Relaxed structures from a DFT study of InGaZnO4 (R3m) with Sn on 11.1% of the In sites (1.4×10²¹ cm⁻³); crystal with Ga and Zn in separate layers, periodic array of neutral dopants, at the undoped r2SCAN lattice

They can include metastable forms, forms that only their symmetry keeps from distorting, and reference structures, such as a clean host or a free molecule. Many lattices were held, and may come from another functional.

A doped cell (9 Ga, 8 In, 36 O, 1 Sn and 9 Zn atoms), relaxed in r2SCAN on the undoped crystal's lattice:
63
Lattice="-4.966 8.6013 0 9.932 0 0 4.966 -0.9557 -8.5883" pbc="T T T"
Zn 1.655 4.786 -8.575
O 11.587 0.963 -8.054
O 4.954 6.689 -8.063
O 8.288 6.688 -8.062
O 4.966 0.952 -8.031
O 8.276 0.951 -8.031
O 3.313 3.823 -8.04
O 6.621 3.825 -8.036
O 9.929 3.823 -8.04
O 1.655 6.699 -8.024
Ga 11.587 0.948 -6.093
Ga 4.963 0.954 -6.057
Ga 8.28 0.955 -6.057
O 3.301 1.908 -6.058
O 6.621 1.913 -6.06
O 9.942 1.908 -6.058
Ga 3.309 3.824 -6.066
Ga 6.621 3.828 -6.061
Ga 9.933 3.824 -6.066
O 1.655 4.779 -6.091
O 4.964 4.79 -6.059
O 8.278 4.79 -6.058
Ga 1.655 6.689 -6.058
Ga 4.972 6.692 -6.096
Ga 8.271 6.692 -6.095
O -0.011 7.639 -6.053
O 3.322 7.639 -6.051
O 6.621 7.642 -6.128
O 1.656 0.863 -4.098
O 4.955 0.95 -4.093
O 8.288 0.951 -4.093
O 0.005 3.825 -4.111
O 3.305 3.825 -4.111
O 6.621 3.836 -4.093
O -1.734 6.733 -4.095
O 1.655 6.685 -4.108
O 5.046 6.733 -4.095
In 3.313 1.92 -3.046
In 6.621 1.912 -3.031
In 9.93 1.92 -3.045
In 1.655 4.776 -3.033
In 4.961 4.771 -3.043
In 8.281 4.771 -3.043
In 0.008 7.645 -3.042
In 3.303 7.645 -3.045
Sn 6.622 7.643 -3.035
O 3.234 -0.042 -1.996
O 6.622 -0.002 -1.982
O 10.009 -0.042 -1.996
O 1.656 2.851 -1.988
O 4.962 2.868 -1.98
O 8.281 2.868 -1.979
O -0.014 5.741 -1.995
O 3.323 5.741 -1.996
O 6.621 5.82 -1.986
Zn 0.008 0.003 -0.003
Zn 3.301 0.003 -0.004
Zn 6.622 0.002 -0.015
Zn 1.655 2.867 -0.008
Zn 4.961 2.869 -0.012
Zn 8.281 2.869 -0.012
Zn -0.001 5.73 -0.022
Zn 3.311 5.73 -0.023
